Relaxed structures: KBe2BO3F2

One point defect at a time was put into KBe2BO3F2: B vacancy; F vacancy; Li interstitial. The perfect cell has 36 atoms. Its lattice was held, and the atoms relaxed.

KBe2BO3F2 (R32), relaxed in PBEsol:
{"group": "R32", "cell": {"a": 4.428, "c": 18.873}, "sites": [["B", "3b", 0, 0, 0.5], ["Be", "6c", 0, 0, 0.1972], ["F", "6c", 0, 0, 0.2782], ["K", "3a", 0, 0, 0], ["O", "9e", 0, 0.69, 0.5]]}

A neutral B vacancy in KBe2BO3F2 (R32), 36-atom cell, spin-polarized, relaxed in PBEsol:
35
Lattice="0 -5.1131 -6.2909 4.4281 -2.5565 6.2909 -4.4281 -2.5565 6.2909" pbc="T T T"
O 0.928 -6.39 -3.144
O -1.473 -5.203 -3.136
B 0.008 -2.554 -3.078
Be 0.07 -5.118 -2.555
F 0.057 -5.232 -1.037
K 2.206 -3.833 -0.006
K -0.103 -7.717 0.127
F -2.413 -6.272 0.94
F 0.068 -2.432 1.027
F 2.288 -6.341 1.079
Be -2.259 -6.366 2.46
Be 0.075 -2.549 2.544
Be 2.252 -6.391 2.596
O -1.415 -7.67 2.835
O -1.361 -5.083 3.004
O 0.687 -6.311 3.11
B 0.008 -5.115 3.065
O 0.721 -3.937 3.073
O -1.471 -2.464 3.12
B -2.165 -1.277 3.135
O -3.708 -6.289 3.206
O -3.739 -3.916 3.161
O 3.067 -5.144 3.279
O 3.03 -2.569 3.457
Be -0.036 -7.704 3.663
Be -2.175 -3.833 3.68
Be 2.169 -3.861 3.825
F -0.124 -7.66 5.178
F -2.144 -3.878 5.197
F 2.004 -3.963 5.344
K 4.323 -2.51 6.147
K 2.113 -6.394 6.285
F -0.129 -5.123 7.386
Be -0.037 -5.08 8.901
O 0.893 -3.834 9.423

A neutral F vacancy in KBe2BO3F2 (R32), 36-atom cell, spin-polarized, relaxed in PBEsol:
35
Lattice="0 -5.1131 -6.2909 4.4281 -2.5565 6.2909 -4.4281 -2.5565 6.2909" pbc="T T T"
O 0.824 -6.394 -3.119
B 2.195 -6.389 -3.131
O 0.68 -3.739 -3.108
Be -0.016 -5.115 -2.544
F -0.018 -5.111 -1.017
K 2.2 -3.83 0.042
F 2.186 -6.422 1.043
F -0.033 -2.524 1.045
Be 2.2 -6.399 2.569
Be -0.021 -2.548 2.571
Be -2.226 -6.39 2.657
O 3.046 -5.11 3.115
O 0.672 -3.925 3.116
O 2.885 -2.462 3.119
O 0.828 -8.943 3.166
B 2.201 -8.945 3.168
O -1.547 -7.753 3.187
O 2.889 -7.757 3.163
O 0.68 -6.3 3.169
O -1.386 -5.118 3.181
B -0.01 -5.115 3.156
B 4.418 -5.105 3.155
O -1.542 -2.466 3.164
Be -0.007 -7.665 3.748
Be -2.232 -3.828 3.744
Be 2.201 -3.833 3.687
F 2.201 -3.835 5.216
F -0.007 -7.665 5.275
F -2.233 -3.83 5.271
K 2.202 -6.337 6.267
K 0.029 -2.58 6.261
K 4.369 -2.578 6.265
F 0.019 -5.1 7.335
Be -0.005 -5.104 8.861
O 0.671 -6.472 9.455

A neutral Li interstitial in KBe2BO3F2 (R32), 36-atom cell, relaxed in PBEsol:
37
Lattice="0 -5.1131 -6.2909 4.4281 -2.5565 6.2909 -4.4281 -2.5565 6.2909" pbc="T T T"
O -1.506 -5.198 -3.156
O 0.853 -6.4 -2.791
B 2.229 -6.382 -2.788
Be -0.026 -5.039 -2.494
F -0.082 -4.887 -0.97
K 4.199 -7.59 -0.132
K 0.195 -7.487 -0.14
K 2.288 -4.073 -0.13
K -2.197 -3.826 0.083
F 2.225 -6.385 1.037
F -2.165 -7.075 1.146
F 0.599 -2.175 1.144
Be -2.191 -6.519 2.613
Be 2.228 -6.383 2.581
Be 0.13 -2.473 2.611
O -1.371 -5.123 2.905
O -1.488 -2.46 2.903
O -3.727 -6.287 3.099
O 0.694 -6.296 3.137
B 0.004 -5.109 3.056
O 3.072 -5.096 3.133
O 0.697 -3.919 3.099
O -1.525 -7.738 3.502
Be -2.199 -3.825 3.492
O 2.932 -2.453 3.501
Be 0.092 -7.658 3.799
Be 2.194 -3.894 3.797
F -2.197 -3.824 5.059
F 0.252 -7.687 5.323
F 2.088 -4.019 5.32
Li -2.198 -3.826 6.933
F -0.599 -4.786 7.435
Be -0.107 -5.042 8.903
O 0.692 -6.45 9.196
B 0.017 -7.648 9.348
B 2.24 -3.833 9.348
O 0.862 -3.828 9.391
